Ag3AuS2 (Ibam)

This crystal was modelled from Ag3CuS2 (Ibam; itself made from LiAg3O2 by substitution) by replacing Cu by Au.

How was it computed?
We optimised the atoms and lattice with plane-wave PBEsol in VASP, keeping the symmetry. We then ran the hybrid HSE06 (VASP) and mBJ (VASP) on the result.

Computing times, on virtual CPUs of a shared server
Method | k-points | One run
PBEsol (VASP) | 6×6×6 | 2.5 min on 6 CPUs
mBJ (VASP) | 6×6×6 | 3 min on 8 CPUs
HSE06 (VASP) | 3×3×3 | 9.6 min on 16 CPUs
One run is the wall time to compute the 12-atom cell from scratch, at fixed geometry with those k-points, plus any analysis of its bands, orbitals and charges, which differs between methods.

The cell's proportions changed by 57% as it relaxed. A machine-learned potential finds that this structure, once disturbed, distorts and gains at least 95 meV per atom. The HSE06 k-mesh misses a band edge, which was reached by a step of 0.09 eV along the PBEsol bands. The formation energy's elemental references include the S8 molecule.

Where are the atoms?
The crystal is orthorhombic, Ibam (No. 72), with a = 7.560 Å, b = 8.692 Å, c = 7.559 Å. Its sites are S 8j (0.293, 0.084, 0); Au 4b (0, 1/2, 1/4); Ag 8e (1/4, 1/4, 1/4), 4c (0, 0, 0).

What is known of its stability?
In PBEsol it is unstable against its elements.

What does the calculation predict?
Property | Method and value
Band gap (eV) | PBEsol gives 0.07, HSE06 gives 0.80, mBJ gives 0.54
Formation energy (eV/atom) | PBEsol gives 0.081
Volume per atom (Å³) | PBEsol gives 20.69

The machine-learned potential PET-MAD-S 1.6+D3(BJ) has no result, as it relaxes the parent to another structure.